Relaxed structures: KLiS

In KLiS, every Li atom was replaced by Na, Cu or Cs. Each began in the structure of KLiS, and the atoms and the lattice relaxed within its symmetry.

KLiS (P63/mmc), relaxed in HSE06 (VASP):
{"group": "P6_3/mmc", "cell": {"a": 4.182, "c": 9.031}, "sites": [["K", "2a", 0, 0, 0], ["Li", "2c", "1/3", "2/3", 0.25], ["S", "2d", "1/3", "2/3", 0.75]]}

KLiS (P63/mmc), relaxed in PBEsol (Quantum ESPRESSO):
{"group": "P6_3/mmc", "cell": {"a": 4.161, "c": 8.827}, "sites": [["K", "2a", 0, 0, 0], ["Li", "2c", "1/3", "2/3", 0.25], ["S", "2d", "1/3", "2/3", 0.75]]}

KLiS (P63/mmc), relaxed in WC (GPAW):
{"group": "P6_3/mmc", "cell": {"a": 4.191, "c": 8.822}, "sites": [["K", "2a", 0, 0, 0], ["Li", "2c", "1/3", "2/3", 0.25], ["S", "2d", "1/3", "2/3", 0.75]]}

KNaS (P63/mmc), unstable to distortion according to a learned potential, relaxed in PBEsol (Quantum ESPRESSO) (doubtful: two programs disagree under PBEsol):
{"group": "P6_3/mmc", "cell": {"a": 4.708, "c": 7.715}, "sites": [["K", "2a", 0, 0, 0], ["Na", "2c", "1/3", "2/3", 0.25], ["S", "2d", "1/3", "2/3", 0.75]]}

KNaS (P63/mmc), unstable to distortion according to a learned potential, relaxed in WC (GPAW):
{"group": "P6_3/mmc", "cell": {"a": 4.718, "c": 7.763}, "sites": [["K", "2a", 0, 0, 0], ["Na", "2c", "1/3", "2/3", 0.25], ["S", "2d", "1/3", "2/3", 0.75]]}

KNaS (P63/mmc), unstable to distortion according to a learned potential, relaxed in LDA (SIESTA) (doubtful: it relaxed to a cell whose proportions differ from the given one's by over 8%):
{"group": "P6_3/mmc", "cell": {"a": 4.667, "c": 7.297}, "sites": [["K", "2a", 0, 0, 0], ["Na", "2c", "1/3", "2/3", 0.25], ["S", "2d", "1/3", "2/3", 0.75]]}

KCuS (P63/mmc), relaxed in PBEsol (Quantum ESPRESSO):
{"group": "P6_3/mmc", "cell": {"a": 3.914, "c": 9.419}, "sites": [["Cu", "2c", "1/3", "2/3", 0.25], ["K", "2a", 0, 0, 0], ["S", "2d", "1/3", "2/3", 0.75]]}

KCuS (P63/mmc), relaxed in WC (GPAW):
{"group": "P6_3/mmc", "cell": {"a": 3.935, "c": 9.449}, "sites": [["Cu", "2c", "1/3", "2/3", 0.25], ["K", "2a", 0, 0, 0], ["S", "2d", "1/3", "2/3", 0.75]]}

KCuS (P63/mmc), relaxed in LDA (SIESTA):
{"group": "P6_3/mmc", "cell": {"a": 3.89, "c": 9.122}, "sites": [["Cu", "2c", "1/3", "2/3", 0.25], ["K", "2a", 0, 0, 0], ["S", "2d", "1/3", "2/3", 0.75]]}

KCsS (P63/mmc), unstable to distortion according to a learned potential, relaxed in PBEsol (Quantum ESPRESSO):
{"group": "P6_3/mmc", "cell": {"a": 5.595, "c": 7.373}, "sites": [["Cs", "2c", "1/3", "2/3", 0.25], ["K", "2a", 0, 0, 0], ["S", "2d", "1/3", "2/3", 0.75]]}

KCsS (P63/mmc), unstable to distortion according to a learned potential, relaxed in r2SCAN (VASP):
{"group": "P6_3/mmc", "cell": {"a": 5.696, "c": 7.497}, "sites": [["Cs", "2c", "1/3", "2/3", 0.25], ["K", "2a", 0, 0, 0], ["S", "2d", "1/3", "2/3", 0.75]]}

KCsS (P63/mmc), unstable to distortion according to a learned potential, relaxed in WC (GPAW):
{"group": "P6_3/mmc", "cell": {"a": 5.62, "c": 7.407}, "sites": [["Cs", "2c", "1/3", "2/3", 0.25], ["K", "2a", 0, 0, 0], ["S", "2d", "1/3", "2/3", 0.75]]}

KCsS (P63/mmc), unstable to distortion according to a learned potential, relaxed in LDA (SIESTA):
{"group": "P6_3/mmc", "cell": {"a": 5.495, "c": 7.098}, "sites": [["Cs", "2c", "1/3", "2/3", 0.25], ["K", "2a", 0, 0, 0], ["S", "2d", "1/3", "2/3", 0.75]]}
